Relaxed structures: W2MoReTe8

In W2MoReTe8, every Te atom was replaced by S or Se. Each began in the structure of W2MoReTe8, and the atoms and the lattice relaxed within its symmetry.

W2MoReS8 (Pm), unstable to distortion according to a learned potential, relaxed in PBE+D3(BJ) (VASP):
{"group": "Pm", "cell": {"a": 5.674, "b": 3.172, "c": 11.846, "beta": 96.7}, "sites": [["Mo", "1a", 0.6971, 0, 0.4958], ["Re", "1b", 0.3003, 0.5, 0.5041], ["S", "1a", 0.0551, 0, 0.389], ["S", "1a", 0.4526, 0, 0.6445], ["S", "1a", 0.6075, 0, 0.113], ["S", "1a", 0.8815, 0, 0.8528], ["S", "1b", 0.1174, 0.5, 0.1473], ["S", "1b", 0.3916, 0.5, 0.8871], ["S", "1b", 0.5451, 0.5, 0.3551], ["S", "1b", 0.9525, 0.5, 0.6111], ["W", "1a", 0.2017, 0, 0.0066], ["W", "1b", 0.7975, 0.5, 0.9935]]}
